Relaxed structures: Be2Cd2SeTe3

In Be2Cd2SeTe3, a fraction x of the Be atoms was replaced by Zn. Every composition used one cell of 8 atoms with 2 of these sites, and the atoms and the lattice relaxed.

Be2Cd2SeTe3 (Amm2), relaxed in HSE06 (our DFT code):
{"group": "Amm2", "cell": {"a": 4.147, "b": 8.374, "c": 12.352}, "sites": [["Be", "2a", 0, 0, 0.4995], ["Be", "2a", 0, 0, 0.9928], ["Cd", "4e", 0.5, 0.2382, 0.7549], ["Se", "2b", 0.5, 0, 0.8984], ["Te", "2b", 0.5, 0, 0.3931], ["Te", "4d", 0, 0.2497, 0.6032]]}

Be2Cd2SeTe3 (Amm2), relaxed in PBEsol+U (VASP):
{"group": "Amm2", "cell": {"a": 4.124, "b": 8.323, "c": 12.238}, "sites": [["Be", "2a", 0, 0, 0.4994], ["Be", "2a", 0, 0, 0.9924], ["Cd", "4e", 0.5, 0.2377, 0.7549], ["Se", "2b", 0.5, 0, 0.8988], ["Te", "2b", 0.5, 0, 0.3927], ["Te", "4d", 0, 0.2498, 0.6035]]}

Be2Cd2SeTe3 (Amm2), relaxed in r2SCAN+SOC (our DFT code):
{"group": "Amm2", "cell": {"a": 4.156, "b": 8.389, "c": 12.366}, "sites": [["Be", "2a", 0, 0, 0.4992], ["Be", "2a", 0, 0, 0.9928], ["Cd", "4e", 0.5, 0.2375, 0.7549], ["Se", "2b", 0.5, 0, 0.8984], ["Te", "2b", 0.5, 0, 0.3922], ["Te", "4d", 0, 0.2495, 0.6038]]}

Be2Cd2SeTe3 (Amm2), relaxed in MS-B86bl (VASP):
{"group": "Amm2", "cell": {"a": 4.17, "b": 8.419, "c": 12.403}, "sites": [["Be", "2a", 0, 0, 0.4997], ["Be", "2a", 0, 0, 0.9927], ["Cd", "4e", 0.5, 0.2393, 0.7546], ["Se", "2b", 0.5, 0, 0.8978], ["Te", "2b", 0.5, 0, 0.3926], ["Te", "4d", 0, 0.2497, 0.604]]}

Be2Cd2SeTe3 (Amm2), relaxed in HISS+SOC (our DFT code):
{"group": "Amm2", "cell": {"a": 4.137, "b": 8.353, "c": 12.297}, "sites": [["Be", "2a", 0, 0, 0.4996], ["Be", "2a", 0, 0, 0.9925], ["Cd", "4e", 0.5, 0.2383, 0.7549], ["Se", "2b", 0.5, 0, 0.8976], ["Te", "2b", 0.5, 0, 0.3926], ["Te", "4d", 0, 0.2497, 0.6039]]}

BeZnCd2SeTe3 (Amm2), relaxed in HSE06 (our DFT code):
{"group": "Amm2", "cell": {"a": 4.278, "b": 8.607, "c": 12.44}, "sites": [["Be", "2a", 0, 0, 0.5005], ["Cd", "4e", 0.5, 0.2425, 0.7547], ["Se", "2b", 0.5, 0, 0.8861], ["Te", "2b", 0.5, 0, 0.3941], ["Te", "4d", 0, 0.238, 0.6088], ["Zn", "2a", 0, 0, 0.9923]]}

BeZnCd2SeTe3 (Amm2), relaxed in PBEsol (our DFT code):
{"group": "Amm2", "cell": {"a": 4.238, "b": 8.521, "c": 12.311}, "sites": [["Be", "2a", 0, 0, 0.4998], ["Cd", "4e", 0.5, 0.2422, 0.7547], ["Se", "2b", 0.5, 0, 0.8869], ["Te", "2b", 0.5, 0, 0.3937], ["Te", "4d", 0, 0.2388, 0.6088], ["Zn", "2a", 0, 0, 0.9926]]}

BeZnCd2SeTe3 (Amm2), relaxed in PBEsol+U (VASP):
{"group": "Amm2", "cell": {"a": 4.227, "b": 8.511, "c": 12.29}, "sites": [["Be", "2a", 0, 0, 0.5], ["Cd", "4e", 0.5, 0.2418, 0.7548], ["Se", "2b", 0.5, 0, 0.8888], ["Te", "2b", 0.5, 0, 0.3937], ["Te", "4d", 0, 0.2403, 0.608], ["Zn", "2a", 0, 0, 0.9919]]}

BeZnCd2SeTe3 (Amm2), relaxed in r2SCAN+SOC (our DFT code):
{"group": "Amm2", "cell": {"a": 4.273, "b": 8.594, "c": 12.444}, "sites": [["Be", "2a", 0, 0, 0.5003], ["Cd", "4e", 0.5, 0.242, 0.7548], ["Se", "2b", 0.5, 0, 0.8869], ["Te", "2b", 0.5, 0, 0.3934], ["Te", "4d", 0, 0.2393, 0.6088], ["Zn", "2a", 0, 0, 0.9923]]}

BeZnCd2SeTe3 (Amm2), relaxed in MS-B86bl (VASP):
{"group": "Amm2", "cell": {"a": 4.288, "b": 8.624, "c": 12.481}, "sites": [["Be", "2a", 0, 0, 0.4991], ["Cd", "4e", 0.5, 0.2418, 0.7543], ["Se", "2b", 0.5, 0, 0.8875], ["Te", "2b", 0.5, 0, 0.3923], ["Te", "4d", 0, 0.2381, 0.609], ["Zn", "2a", 0, 0, 0.9945]]}

BeZnCd2SeTe3 (Amm2), relaxed in HISS+SOC (our DFT code):
{"group": "Amm2", "cell": {"a": 4.258, "b": 8.566, "c": 12.385}, "sites": [["Be", "2a", 0, 0, 0.5004], ["Cd", "4e", 0.5, 0.2423, 0.7547], ["Se", "2b", 0.5, 0, 0.8861], ["Te", "2b", 0.5, 0, 0.3935], ["Te", "4d", 0, 0.2387, 0.6092], ["Zn", "2a", 0, 0, 0.9922]]}

Zn2Cd2SeTe3 (Amm2), relaxed in r2SCAN+SOC (our DFT code):
{"group": "Amm2", "cell": {"a": 4.376, "b": 8.8, "c": 12.551}, "sites": [["Cd", "4e", 0.5, 0.2382, 0.7549], ["Se", "2b", 0.5, 0, 0.8872], ["Te", "2b", 0.5, 0, 0.3826], ["Te", "4d", 0, 0.2495, 0.1142], ["Zn", "2a", 0, 0, 0.4996], ["Zn", "2a", 0, 0, 0.9925]]}

Zn2Cd2SeTe3 (Amm2), relaxed in MS-B86bl (VASP):
{"group": "Amm2", "cell": {"a": 4.401, "b": 8.837, "c": 12.583}, "sites": [["Cd", "4e", 0.5, 0.2406, 0.7545], ["Se", "2b", 0.5, 0, 0.886], ["Te", "2b", 0.5, 0, 0.3839], ["Te", "4d", 0, 0.2489, 0.1146], ["Zn", "2a", 0, 0, 0.5005], ["Zn", "2a", 0, 0, 0.9915]]}

Zn2Cd2SeTe3 (Amm2), relaxed in HISS+SOC (our DFT code):
{"group": "Amm2", "cell": {"a": 4.365, "b": 8.779, "c": 12.509}, "sites": [["Cd", "4e", 0.5, 0.2388, 0.7548], ["Se", "2b", 0.5, 0, 0.8861], ["Te", "2b", 0.5, 0, 0.3825], ["Te", "4d", 0, 0.2494, 0.1149], ["Zn", "2a", 0, 0, 0.4999], ["Zn", "2a", 0, 0, 0.9922]]}
